Relaxed structures: ZnCdHg4S2Se4

Biaxial strain was applied to ZnCdHg4S2Se4 in the (100) plane. Positive strain is tensile. Indices refer to the conventional cell of the ordered crystal (Cm). The atoms and the rest of the lattice relaxed, so that the only stress is the imposed one.

ZnCdHg4S2Se4 (Cm), relaxed in r2SCAN (VASP):
{"group": "Cm", "cell": {"a": 7.337, "b": 12.753, "c": 6.931, "beta": 90.14}, "sites": [["Cd", "2a", 0.3516, 0, 0.0186], ["Hg", "4b", 0.1737, 0.1624, 0.499], ["Hg", "4b", 0.3232, 0.3416, 0.002], ["S", "2a", 0.1601, 0.5, 0.8523], ["S", "2a", 0.359, 0, 0.3869], ["Se", "4b", 0.1688, 0.1637, 0.8862], ["Se", "4b", 0.3215, 0.3456, 0.3884], ["Zn", "2a", 0.1548, 0.5, 0.5146]]}

ZnCdHg4S2Se4 (Cm), relaxed in vdW-DF2 (VASP):
{"group": "Cm", "cell": {"a": 7.663, "b": 13.297, "c": 7.242, "beta": 90.17}, "sites": [["Cd", "2a", 0.3546, 0, 0.019], ["Hg", "4b", 0.1739, 0.1632, 0.4991], ["Hg", "4b", 0.3235, 0.3409, 0.0019], ["S", "2a", 0.1579, 0.5, 0.8508], ["S", "2a", 0.3609, 0, 0.3838], ["Se", "4b", 0.1703, 0.162, 0.8868], ["Se", "4b", 0.3205, 0.3472, 0.3889], ["Zn", "2a", 0.1503, 0.5, 0.5165]]}

ZnCdHg4S2Se4 (Cm), +1.5% biaxial strain in the (100) plane, relaxed in r2SCAN (VASP):
{"group": "Cm", "cell": {"a": 7.217, "b": 12.945, "c": 7.035, "beta": 90.18}, "sites": [["Cd", "2a", 0.3529, 0, 0.0203], ["Hg", "4b", 0.1709, 0.1624, 0.5007], ["Hg", "4b", 0.326, 0.342, 0.0035], ["S", "2a", 0.1655, 0.5, 0.8511], ["S", "2a", 0.3532, 0, 0.3857], ["Se", "4b", 0.1762, 0.1643, 0.8843], ["Se", "4b", 0.3149, 0.3454, 0.3864], ["Zn", "2a", 0.1522, 0.5, 0.5165]]}

ZnCdHg4S2Se4 (Cm), +1.5% biaxial strain in the (100) plane, relaxed in PBEsol (VASP):
{"group": "Cm", "cell": {"a": 7.166, "b": 12.833, "c": 6.986, "beta": 90.14}, "sites": [["Cd", "2a", 0.3518, 0, 0.0207], ["Hg", "4b", 0.172, 0.162, 0.5007], ["Hg", "4b", 0.3249, 0.342, 0.0036], ["S", "2a", 0.1647, 0.5, 0.8524], ["S", "2a", 0.3535, 0, 0.3857], ["Se", "4b", 0.175, 0.1643, 0.8838], ["Se", "4b", 0.3162, 0.3448, 0.386], ["Zn", "2a", 0.1537, 0.5, 0.5166]]}

ZnCdHg4S2Se4 (Cm), +1.5% biaxial strain in the (100) plane, relaxed in vdW-DF2 (VASP):
{"group": "Cm", "cell": {"a": 7.54, "b": 13.497, "c": 7.35, "beta": 90.19}, "sites": [["Cd", "2a", 0.3547, 0, 0.0202], ["Hg", "4b", 0.1701, 0.162, 0.5014], ["Hg", "4b", 0.3271, 0.3424, 0.0035], ["S", "2a", 0.162, 0.5, 0.849], ["S", "2a", 0.3563, 0, 0.3825], ["Se", "4b", 0.1775, 0.1631, 0.8855], ["Se", "4b", 0.314, 0.3463, 0.3872], ["Zn", "2a", 0.1498, 0.5, 0.5167]]}

ZnCdHg4S2Se4 (Cm), +3% biaxial strain in the (100) plane, relaxed in r2SCAN (VASP):
{"group": "Cm", "cell": {"a": 7.101, "b": 13.136, "c": 7.139, "beta": 90.22}, "sites": [["Cd", "2a", 0.1467, 0.5, 0.9787], ["Hg", "4b", 0.1722, 0.1574, 0.9946], ["Hg", "4b", 0.3311, 0.3381, 0.4969], ["S", "2a", 0.1513, 0.5, 0.6159], ["S", "2a", 0.3299, 0, 0.1506], ["Se", "4b", 0.1907, 0.155, 0.6155], ["Se", "4b", 0.3176, 0.3352, 0.1174], ["Zn", "2a", 0.3487, 0, 0.4825]]}

ZnCdHg4S2Se4 (Cm), +3% biaxial strain in the (100) plane, relaxed in PBEsol (VASP):
{"group": "Cm", "cell": {"a": 7.051, "b": 13.023, "c": 7.09, "beta": 90.16}, "sites": [["Cd", "2a", 0.1478, 0.5, 0.9783], ["Hg", "4b", 0.1737, 0.1573, 0.9947], ["Hg", "4b", 0.3298, 0.3384, 0.4967], ["S", "2a", 0.1512, 0.5, 0.6159], ["S", "2a", 0.3307, 0, 0.1495], ["Se", "4b", 0.1894, 0.1557, 0.6158], ["Se", "4b", 0.3189, 0.335, 0.1176], ["Zn", "2a", 0.3469, 0, 0.4831]]}

ZnCdHg4S2Se4 (Cm), +3% biaxial strain in the (100) plane, relaxed in vdW-DF2 (VASP):
{"group": "Cm", "cell": {"a": 7.427, "b": 13.696, "c": 7.459, "beta": 90.22}, "sites": [["Cd", "2a", 0.1454, 0.5, 0.9794], ["Hg", "4b", 0.1699, 0.1564, 0.9947], ["Hg", "4b", 0.3332, 0.3392, 0.4962], ["S", "2a", 0.1477, 0.5, 0.6191], ["S", "2a", 0.3341, 0, 0.1528], ["Se", "4b", 0.1918, 0.1544, 0.6144], ["Se", "4b", 0.3162, 0.3361, 0.1158], ["Zn", "2a", 0.3507, 0, 0.4832]]}

ZnCdHg4S2Se4 (Cm), +4.5% biaxial strain in the (100) plane, relaxed in r2SCAN (VASP):
{"group": "Cm", "cell": {"a": 6.99, "b": 13.328, "c": 7.243, "beta": 90.24}, "sites": [["Cd", "2a", 0.1469, 0.5, 0.9787], ["Hg", "4b", 0.1708, 0.1559, 0.9924], ["Hg", "4b", 0.3335, 0.3395, 0.4929], ["S", "2a", 0.1552, 0.5, 0.6179], ["S", "2a", 0.3261, 0, 0.1535], ["Se", "4b", 0.1957, 0.1558, 0.6173], ["Se", "4b", 0.312, 0.3344, 0.1183], ["Zn", "2a", 0.3477, 0, 0.4845]]}

ZnCdHg4S2Se4 (Cm), +4.5% biaxial strain in the (100) plane, relaxed in PBEsol (VASP):
{"group": "Cm", "cell": {"a": 6.94, "b": 13.213, "c": 7.193, "beta": 90.19}, "sites": [["Cd", "2a", 0.148, 0.5, 0.9781], ["Hg", "4b", 0.1725, 0.1564, 0.9928], ["Hg", "4b", 0.3314, 0.3391, 0.4938], ["S", "2a", 0.1553, 0.5, 0.6176], ["S", "2a", 0.3267, 0, 0.1515], ["Se", "4b", 0.1944, 0.1562, 0.6175], ["Se", "4b", 0.3132, 0.3344, 0.1189], ["Zn", "2a", 0.3471, 0, 0.4834]]}

ZnCdHg4S2Se4 (Cm), +4.5% biaxial strain in the (100) plane, relaxed in vdW-DF2 (VASP):
{"group": "Cm", "cell": {"a": 7.319, "b": 13.896, "c": 7.567, "beta": 90.25}, "sites": [["Cd", "2a", 0.1458, 0.5, 0.9803], ["Hg", "4b", 0.1665, 0.1543, 0.9921], ["Hg", "4b", 0.3372, 0.3415, 0.4925], ["S", "2a", 0.1512, 0.5, 0.6214], ["S", "2a", 0.3306, 0, 0.1554], ["Se", "4b", 0.1974, 0.1552, 0.6159], ["Se", "4b", 0.31, 0.3351, 0.1168], ["Zn", "2a", 0.3501, 0, 0.4849]]}

ZnCdHg4S2Se4 (Cm), +4.5% biaxial strain in the (100) plane, other dimensions held, relaxed in r2SCAN (VASP):
{"group": "Cm", "cell": {"a": 7.337, "b": 13.328, "c": 7.243, "beta": 90.15}, "sites": [["Cd", "2a", 0.352, 0, 0.0196], ["Hg", "4b", 0.1686, 0.1616, 0.5025], ["Hg", "4b", 0.3272, 0.3421, 0.0027], ["S", "2a", 0.1661, 0.5, 0.8519], ["S", "2a", 0.3536, 0, 0.3854], ["Se", "4b", 0.1773, 0.1646, 0.8843], ["Se", "4b", 0.3143, 0.3448, 0.3857], ["Zn", "2a", 0.1535, 0.5, 0.5161]]}

ZnCdHg4S2Se4 (Cm), +4.5% biaxial strain in the (100) plane, other dimensions held, relaxed in PBEsol (VASP):
{"group": "Cm", "cell": {"a": 7.289, "b": 13.213, "c": 7.193, "beta": 90.11}, "sites": [["Cd", "2a", 0.3512, 0, 0.0193], ["Hg", "4b", 0.1701, 0.1617, 0.5023], ["Hg", "4b", 0.3264, 0.342, 0.003], ["S", "2a", 0.166, 0.5, 0.8535], ["S", "2a", 0.3526, 0, 0.3854], ["Se", "4b", 0.1765, 0.1648, 0.8838], ["Se", "4b", 0.3154, 0.3443, 0.3854], ["Zn", "2a", 0.1534, 0.5, 0.5161]]}

ZnCdHg4S2Se4 (Cm), +4.5% biaxial strain in the (100) plane, other dimensions held, relaxed in vdW-DF2 (VASP):
{"group": "Cm", "cell": {"a": 7.663, "b": 13.896, "c": 7.567, "beta": 90.17}, "sites": [["Cd", "2a", 0.3549, 0, 0.0193], ["Hg", "4b", 0.167, 0.1613, 0.503], ["Hg", "4b", 0.3296, 0.3427, 0.003], ["S", "2a", 0.1627, 0.5, 0.8493], ["S", "2a", 0.3562, 0, 0.3816], ["Se", "4b", 0.1796, 0.1632, 0.8857], ["Se", "4b", 0.3126, 0.346, 0.3868], ["Zn", "2a", 0.1487, 0.5, 0.5162]]}
